Relaxed structures: CaO

In CaO, a fraction x of the Ca atoms was replaced by Fe. Every composition used one cell of 8 atoms with 4 of these sites, and the atoms and the lattice relaxed.

Ca3FeO4 (Pm-3m), spin-polarized, unstable to distortion according to a learned potential, relaxed in PBEsol:
{"group": "Pm-3m", "cell": {"a": 4.641}, "sites": [["Ca", "3c", 0, 0.5, 0.5], ["Fe", "1a", 0, 0, 0], ["O", "1b", 0.5, 0.5, 0.5], ["O", "3d", 0, 0, 0.5]]}

CaFeO2 (P4/mmm), spin-polarized, relaxed in r2SCAN:
{"group": "P4/mmm", "cell": {"a": 3.21, "c": 4.533}, "sites": [["Ca", "1d", 0.5, 0.5, 0.5], ["Fe", "1a", 0, 0, 0], ["O", "1b", 0, 0, 0.5], ["O", "1c", 0.5, 0.5, 0]]}

CaFeO2 (P4/mmm), spin-polarized, relaxed in PBEsol:
{"group": "P4/mmm", "cell": {"a": 3.197, "c": 4.485}, "sites": [["Ca", "1d", 0.5, 0.5, 0.5], ["Fe", "1a", 0, 0, 0], ["O", "1b", 0, 0, 0.5], ["O", "1c", 0.5, 0.5, 0]]}

CaFe3O4 (Pm-3m), spin-polarized, unstable to distortion according to a learned potential, relaxed in PBEsol:
{"group": "Pm-3m", "cell": {"a": 4.376}, "sites": [["Ca", "1b", 0.5, 0.5, 0.5], ["Fe", "3d", 0, 0, 0.5], ["O", "1a", 0, 0, 0], ["O", "3c", 0, 0.5, 0.5]]}

FeO (Fm-3m), spin-polarized, relaxed in r2SCAN:
{"group": "Fm-3m", "cell": {"a": 4.264}, "sites": [["Fe", "4a", 0, 0, 0], ["O", "4b", 0, 0, 0.5]]}
